Crystal record: W2Ti2SSe7 (Pm)

This crystal was built from W2Mo2SSe7 (Pm; itself made from WSe2 by substitution) by replacing Mo by Ti.

Method
We optimised the atoms and lattice with plane-wave PBE+D3(BJ) in VASP, keeping the symmetry. We then ran r2SCAN (VASP) on the result.

Computing times, on virtual CPUs of a shared server
Method | k-points | One run
PBE+D3(BJ) (VASP) | 5×9×2 | 5.2 min on 1 CPU
r2SCAN (VASP) | 5×9×2 | 5.1 min on 2 CPUs
One run is the wall time to compute the 12-atom cell from scratch, at fixed geometry with those k-points, plus any analysis of its bands, orbitals and charges, which differs between methods.

The density of states is a broadened average over interpolated bands, and can be 20% or more from the value at the Fermi level itself. The formation energy's elemental references include the S8 molecule.

Structure
The crystal is monoclinic (Pm). Its primitive cell in fractional coordinates:
a, b, c = 5.772, 3.334, 12.549 Å; α, β, γ = 90°, 90.02°, 90°
S 0.3327 0 0.1274
Se 0.1678 0.5 0.8821
Se 0.8336 0.5 0.3785
Se 0.1666 0.5 0.6194
Se 0.833 0.5 0.1143
Se 0.6663 0 0.8819
Se 0.3324 0 0.3816
Se 0.6672 0 0.6196
Ti 0.8342 0.5 0.7513
Ti 0.3336 0 0.7506
W 0.1703 0.5 0.2467
W 0.6622 0 0.2467

Properties
Property | Method and value
Formation energy (eV/atom) | PBE+D3(BJ) gives −0.799
Volume per atom (Å³) | PBE+D3(BJ) gives 20.12
Density of states within 0.4 eV of E_F (states/eV per atom) | PBE+D3(BJ) gives 0.30, r2SCAN gives 0.21

It has no band gap in PBE+D3(BJ), and the states at the Fermi level are mainly Ti d and Se p. The tight-binding model GFN1-xTB disagrees on the density of states within 0.4 eV of E_F, giving 0.52 states/eV per atom.